Nb4Zn3In6Si3 (Pmm2)

This crystal was modelled from Nb4Zn3Ga6Si3 (Pmm2; itself made from Nb2Ga3Al3 by substitution) by replacing Ga by In.

How was it computed?
We optimised the atoms and lattice with plane-wave PBEsol in VASP, keeping the symmetry. For comparison we relaxed it with the machine-learned potential PET-OMat-S.

Computing times, on virtual CPUs of a shared server
Method | k-points | One run
PBEsol (VASP) | 9×4×4 | 2.9 min on 8 CPUs
PET-OMat-S | n/a | under 1 s on 1 CPU
One run is the wall time to compute the 16-atom cell from scratch, at fixed geometry with those k-points, plus any analysis of its bands, orbitals and charges, which differs between methods.

The density of states is a broadened average over interpolated bands, and can be 20% or more from the value at the Fermi level itself.

Where are the atoms?
The crystal is orthorhombic, Pmm2 (No. 25), with a = 3.858 Å, b = 7.787 Å, c = 9.253 Å. Its sites are Si 2g (0, 0.248, 0.773), 1d (1/2, 1/2, 0.234); Zn 1c (1/2, 0, 0.231), 2h (1/2, 1/4, 0.003); In 1a (0, 0, 0.486), 1a (0, 0, 0.009), 2h (1/2, 0.250, 0.498), 1b (0, 1/2, 0.504), 1b (0, 1/2, 0.995); Nb 2g (0, 0.268, 0.247), 1c (1/2, 0, 0.749), 1d (1/2, 1/2, 0.749).

What does the calculation predict?
Formation energy (eV/atom): PBEsol gives −0.056, PET-OMat-S gives 0.012
Volume per atom (Å³): PBEsol gives 17.38, PET-OMat-S gives 18.20
Density of states within 0.4 eV of E_F (states/eV per atom): PBEsol gives 0.36

It has no band gap in PBEsol, and the states at the Fermi level are mainly Nb d. Local-orbital PBE in the program CP2K has no result, as it failed a test of convergence.

What is known of its stability?
At 0 K, PET-OMat-S finds a vibration that is very soft or unstable.